Crystal record: NiPd6Si (P4/mmm)

This crystal was derived from FePd6Si (P4/mmm; itself made from Ni3Fe by substitution) by replacing Fe by Ni.

Structure relaxed by LDA in the program VASP. Relaxed separately: the machine-learned potential PET-OMat-S.

Computing times, on virtual CPUs of a shared server
Method | k-points | One run
LDA (VASP) | 6×6×6 | 2.4 min on 4 CPUs
r2SCAN (VASP) | 6×6×6 | 6 min on 8 CPUs
PET-OMat-S | n/a | under 1 s on 1 CPU
One run is the wall time to compute the 16-atom cell from scratch, at fixed geometry with those k-points, plus any analysis of its bands, orbitals and charges, which differs between methods.

A machine-learned potential finds that this structure, once disturbed, distorts and gains at least 36 meV per atom. The density of states is a broadened average over interpolated bands, and can be 20% or more from the value at the Fermi level itself. The orbitals' densities at the program's own Fermi level add up to more than the LDA density of states. Two such values in three are over 10% too low, and some by half. The properties listed below are for a state with no moment on Ni.

Method | Formation energy (eV/atom) | Volume per atom (Å³) | Bulk modulus (GPa) | Density of states within 0.4 eV of E_F (states/eV per atom)
LDA | −0.204 | 13.44 | n/a | 1.07
PET-OMat-S | −0.190 | 14.41 | 167 | n/a

It has no band gap in LDA, and the states at the Fermi level are mainly Pd d and Ni d.

At 0 K, PET-OMat-S finds it unstable, with imaginary vibration at the zone centre (down to 62i cm⁻¹).

data_NiPd6Si
_symmetry_space_group_name_H-M 'P4/mmm'
_symmetry_Int_Tables_number 123
_cell_length_a 3.812
_cell_length_b 3.812
_cell_length_c 7.401
_cell_angle_alpha 90
_cell_angle_beta 90
_cell_angle_gamma 90
loop_
_atom_site_label
_atom_site_fract_x
_atom_site_fract_y
_atom_site_fract_z
Si1 0 0 0.5
Ni1 0 0 0
Pd1 0.5 0.5 0
Pd2 0 0.5 0.2526
Pd3 0.5 0.5 0.5